Relaxed structures: LuGaO3

Films of LuGaO3 with (11-20) faces were cut to different thicknesses. Each has the bulk's composition, and bare surfaces. Indices refer to the conventional cell of the ordered crystal (R3c). The in-plane lattice was held at the bulk's, and all atoms relaxed.

LuGaO3 (R3c), relaxed in r2SCAN:
{"group": "R3c", "cell": {"a": 5.333, "c": 13.587}, "sites": [["Ga", "6a", 0, 0, 0.146], ["Lu", "6a", 0, 0, 0.3689], ["O", "18b", 0.0155, 0.4021, 0.4117]]}

The (11-20) surface of LuGaO3 (R3c), 5.4 Å film, relaxed in r2SCAN:
20
Lattice="7.6444 0.0418 0 -0.2336 5.472 0 0 0 17.942" pbc="T T F"
O 6.459 2.509 6.832
O 0.65 4.71 6.821
O 2.88 0.986 6.929
Lu 0.787 1.391 7.301
Lu 4.792 1.323 7.751
Ga 6.868 4.018 7.764
Ga 2.272 4.716 7.865
O 4.105 4.542 8.193
O 6.699 0.332 8.424
O 1.541 3.044 8.644
O 1.658 0.308 9.298
O 6.582 3.068 9.518
O 4.222 1.806 9.749
Ga 2.389 1.98 10.077
Ga 6.985 1.282 10.178
Lu 4.675 4.059 10.191
Lu 0.671 4.127 10.641
O 2.764 3.722 11.013
O 0.766 1.974 11.121
O 6.342 5.245 11.11

The (11-20) surface of LuGaO3 (R3c), 5.4 Å film, relaxed in PBE:
20
Lattice="7.7628 -0.0056 0 -0.2717 5.5791 0 0 0 17.942" pbc="T T F"
O 6.569 2.488 6.83
O 0.654 4.817 6.763
O 2.918 1.024 6.94
Lu 0.789 1.388 7.29
Ga 7.018 4.016 7.748
Lu 4.867 1.284 7.759
Ga 2.263 4.824 7.863
O 4.1 4.655 8.222
O 6.797 0.245 8.378
O 1.481 3.125 8.632
O 1.617 0.335 9.31
O 6.661 3.035 9.564
O 4.236 1.866 9.72
Ga 2.399 2.035 10.079
Ga 7.154 1.227 10.194
Lu 4.732 4.074 10.183
Lu 0.653 4.178 10.652
O 2.782 3.814 11.002
O 6.433 5.278 11.112
O 0.789 2.027 11.179

The (11-20) surface of LuGaO3 (R3c), 8.1 Å film, relaxed in r2SCAN:
30
Lattice="7.6444 0.0418 0 -0.2336 5.472 0 0 0 20.6433" pbc="T T F"
O 2.882 0.705 6.825
O 6.479 2.386 6.791
O 0.348 4.767 6.964
Lu 0.708 1.413 7.543
Lu 4.85 1.218 7.614
Ga 6.485 4.023 7.68
Ga 2.152 4.622 7.675
O 4.629 4.491 7.911
O 1.863 3.018 8.597
O 6.774 0.654 8.803
O 1.987 0.198 9.269
O 6.682 3.443 9.513
O 4.441 1.899 9.594
Lu 4.67 4.144 10.135
Ga 2.658 1.644 10.284
Ga 6.48 1.665 10.36
Lu 0.848 4.123 10.509
O 0.619 1.878 11.05
O 2.86 3.422 11.13
O 5.809 0.219 11.374
O 2.952 0.634 11.84
O 5.685 3.039 12.046
O 0.807 4.47 12.732
Lu 1.027 1.197 13.03
Ga 2.663 4.002 12.963
Ga 5.975 4.643 12.968
Lu 4.53 1.434 13.1
O 4.17 4.788 13.68
O 6.705 0.726 13.818
O 2.657 2.365 13.853

The (11-20) surface of LuGaO3 (R3c), 8.1 Å film, relaxed in PBE:
30
Lattice="7.7628 -0.0056 0 -0.2717 5.5791 0 0 0 20.6433" pbc="T T F"
O 6.587 2.359 6.739
O 2.948 0.668 6.808
O 0.272 4.9 6.896
Lu 0.69 1.431 7.534
Lu 4.955 1.157 7.58
Ga 6.575 4.008 7.634
Ga 2.076 4.716 7.638
O 4.753 4.553 7.885
O 1.823 3.095 8.542
O 6.877 0.677 8.808
O 1.931 0.221 9.265
O 4.48 1.936 9.515
O 6.794 3.482 9.535
Lu 4.77 4.16 10.109
Ga 2.729 1.65 10.26
Ga 6.61 1.647 10.383
Lu 0.889 4.163 10.534
O 0.599 1.939 11.128
O 2.913 3.485 11.109
O 5.812 0.218 11.379
O 2.995 0.68 11.835
O 5.705 3.092 12.101
O 0.872 4.555 12.758
Ga 2.693 4.01 13.009
Ga 5.958 4.713 13.005
Lu 1.074 1.16 13.064
Lu 4.571 1.428 13.109
O 4.154 4.897 13.748
O 6.829 0.665 13.835
O 2.705 2.362 13.904

The (11-20) surface of LuGaO3 (R3c), 10.8 Å film, relaxed in r2SCAN:
40
Lattice="7.6444 0.0418 0 -0.2336 5.472 0 0 0 23.3445" pbc="T T F"
O 2.874 0.727 6.803
O 6.46 2.303 6.787
O 0.322 4.792 6.99
Lu 0.688 1.405 7.632
Ga 6.451 3.975 7.592
Ga 2.192 4.638 7.62
Lu 4.813 1.203 7.675
O 4.621 4.473 7.88
O 1.903 3.058 8.511
O 6.766 0.59 8.915
O 2.097 0.234 9.298
O 6.668 3.357 9.39
O 4.393 1.848 9.673
Lu 4.718 4.098 10.144
Lu 0.812 4.115 10.29
Ga 2.659 1.646 10.446
Ga 6.475 1.63 10.432
O 0.706 1.93 10.968
O 2.853 3.532 11.183
O 5.87 0.111 11.515
O 5.753 2.847 11.83
O 2.97 0.796 12.161
O 0.589 4.666 12.377
Ga 2.543 4.382 12.899
Ga 6.358 4.366 12.913
Lu 0.928 1.379 13.055
Lu 4.835 1.362 13.201
O 4.276 4.584 13.671
O 6.785 0.621 13.954
O 1.98 2.97 14.046
O 6.649 3.326 14.43
O 2.02 0.322 14.834
O 4.738 1.737 15.465
Ga 2.308 1.902 15.725
Lu 4.696 3.939 15.67
Lu 0.571 4.141 15.713
Ga 6.568 1.239 15.752
O 0.439 2.056 16.355
O 2.757 3.463 16.541
O 6.344 5.039 16.558

The (11-20) surface of LuGaO3 (R3c), 10.8 Å film, relaxed in PBE:
40
Lattice="7.7628 -0.0056 0 -0.2717 5.5791 0 0 0 23.3445" pbc="T T F"
O 2.948 0.701 6.732
O 6.543 2.285 6.732
O 0.219 4.959 6.872
Ga 6.532 3.979 7.516
Ga 2.093 4.742 7.487
Lu 4.899 1.144 7.644
Lu 0.64 1.435 7.621
O 4.735 4.534 7.849
O 1.847 3.157 8.37
O 6.844 0.619 8.917
O 2.035 0.268 9.26
O 6.798 3.399 9.369
O 4.403 1.871 9.609
Lu 4.825 4.087 10.098
Lu 0.87 4.146 10.246
Ga 2.716 1.608 10.461
Ga 6.63 1.608 10.472
O 0.739 1.987 11.015
O 2.909 3.591 11.141
O 5.958 0.036 11.526
O 5.822 2.825 11.819
O 3.045 0.801 12.203
O 0.603 4.777 12.329
Ga 2.58 4.398 12.883
Ga 6.495 4.398 12.872
Lu 1.006 1.356 13.099
Lu 4.961 1.298 13.246
O 4.267 4.66 13.736
O 6.934 0.609 13.975
O 1.899 3.057 14.085
O 6.708 3.408 14.427
O 1.983 0.368 14.975
O 4.87 1.745 15.496
Lu 4.764 3.934 15.701
Lu 0.504 4.225 15.724
Ga 6.667 1.19 15.828
Ga 2.229 1.953 15.857
O 0.355 2.17 16.472
O 2.812 3.491 16.612
O 6.407 5.074 16.613
